Relaxed structures: RhZn8

Films of RhZn8 were cut with (100) or (110) faces. Each has the bulk's composition, and bare surfaces. Indices refer to the conventional cell of the ordered crystal (I4/mmm). On the cubic axes of the simpler crystal in which Zn and Rh aren't told apart, (100) is of the type {110} and (110) is of the type {100}. The in-plane lattice was held at the bulk's, and all atoms relaxed.

RhZn8 (I4/mmm), relaxed in PBEsol (Quantum ESPRESSO):
{"group": "I4/mmm", "cell": {"a": 8.129, "c": 3.681}, "sites": [["Rh", "2a", 0, 0, 0], ["Zn", "8h", 0.1655, 0.1655, 0.5], ["Zn", "8i", 0, 0.3324, 0]]}

The (100) surface of RhZn8 (I4/mmm), 8.2 Å film, relaxed in r2SCAN (VASP):
18
Lattice="8.1837 0 0 0 3.7042 0 0 0 19.8173" pbc="T T F"
Zn 0 0 6.469
Zn 2.77 0 6.601
Zn 5.414 0 6.601
Zn 1.352 1.852 7.68
Zn 6.831 1.852 7.68
Rh 4.092 1.852 7.893
Zn 0 0 9.248
Zn 2.709 0 9.239
Zn 5.475 0 9.239
Zn 1.383 1.852 10.578
Zn 4.092 1.852 10.57
Zn 6.8 1.852 10.578
Rh 0 0 11.925
Zn 2.739 0 12.138
Zn 5.444 0 12.138
Zn 1.322 1.852 13.216
Zn 6.862 1.852 13.216
Zn 4.092 1.852 13.348

The (100) surface of RhZn8 (I4/mmm), 8.2 Å film, relaxed in PBEsol (Quantum ESPRESSO):
18
Lattice="8.129 0 0 0 3.681 0 0 0 19.8173" pbc="T T F"
Zn 0 0 6.475
Zn 2.749 0 6.608
Zn 5.38 0 6.608
Zn 1.343 1.841 7.699
Zn 6.786 1.841 7.699
Rh 4.065 1.841 7.902
Zn 0 0 9.25
Zn 2.688 0 9.236
Zn 5.441 0 9.236
Zn 1.376 1.841 10.581
Zn 4.065 1.841 10.568
Zn 6.753 1.841 10.581
Rh 0 0 11.915
Zn 2.721 0 12.118
Zn 5.408 0 12.118
Zn 1.315 1.841 13.21
Zn 6.814 1.841 13.21
Zn 4.065 1.841 13.343

The (110) surface of RhZn8 (I4/mmm), 11.5 Å film, relaxed in r2SCAN (VASP):
18
Lattice="6.0759 -0.0055 0 -1.126 3.5289 0 0 0 22.6039" pbc="T T F"
Zn 0 0 6.535
Zn 3.619 1.155 6.459
Zn 1.331 2.369 6.459
Rh -0.563 1.764 8.276
Zn 1.826 0.583 8.447
Zn 3.124 2.941 8.447
Zn 0 0 10.276
Zn 3.716 1.186 10.342
Zn 1.234 2.338 10.342
Zn 1.797 0.573 12.262
Zn -0.563 1.764 12.328
Zn 3.153 2.95 12.262
Zn 3.687 1.176 14.157
Zn 1.263 2.347 14.157
Rh 0 0 14.327
Zn 1.894 0.604 16.145
Zn -0.563 1.764 16.069
Zn 3.056 2.919 16.145

The (110) surface of RhZn8 (I4/mmm), 11.5 Å film, relaxed in PBEsol (Quantum ESPRESSO):
18
Lattice="6.0355 -0.0062 0 -1.1189 3.5068 0 0 0 22.6039" pbc="T T F"
Zn 0 0 6.541
Zn 3.6 1.149 6.458
Zn 1.316 2.352 6.458
Rh -0.559 1.753 8.296
Zn 1.816 0.579 8.449
Zn 3.101 2.921 8.449
Zn 0 0 10.284
Zn 3.688 1.177 10.344
Zn 1.229 2.324 10.344
Zn 1.788 0.571 12.26
Zn -0.559 1.753 12.32
Zn 3.129 2.93 12.26
Zn 3.66 1.168 14.155
Zn 1.256 2.333 14.155
Rh 0 0 14.308
Zn 1.876 0.598 16.146
Zn -0.559 1.753 16.063
Zn 3.041 2.902 16.146
